Relaxed structures: PbAl2TiO6

In PbAl2TiO6, every Ti atom was replaced by Zr or Sn. Each began in the structure of PbAl2TiO6, and the atoms and the lattice relaxed within its symmetry.

PbAl2TiO6 (I-42m), unstable to distortion according to a learned potential, relaxed in LDA (CP2K):
{"group": "I-42m", "cell": {"a": 5.158, "c": 7.295}, "sites": [["Al", "4d", 0, 0.5, 0.25], ["O", "4c", 0, 0.5, 0], ["O", "8i", 0.173, 0.173, 0.7918], ["Pb", "2b", 0, 0, 0.5], ["Ti", "2a", 0, 0, 0]]}

PbAl2ZrO6 (I-42m), unstable to distortion according to a learned potential, relaxed in LDA (CP2K):
{"group": "I-42m", "cell": {"a": 5.157, "c": 7.505}, "sites": [["Al", "4d", 0, 0.5, 0.25], ["O", "4c", 0, 0.5, 0], ["O", "8i", 0.183, 0.183, 0.7827], ["Pb", "2b", 0, 0, 0.5], ["Zr", "2a", 0, 0, 0]]}

PbAl2SnO6 (I-42m), unstable to distortion according to a learned potential, relaxed in LDA (CP2K):
{"group": "I-42m", "cell": {"a": 5.276, "c": 7.37}, "sites": [["Al", "4d", 0, 0.5, 0.25], ["O", "4c", 0, 0.5, 0], ["O", "8i", 0.1813, 0.1813, 0.7854], ["Pb", "2b", 0, 0, 0.5], ["Sn", "2a", 0, 0, 0]]}
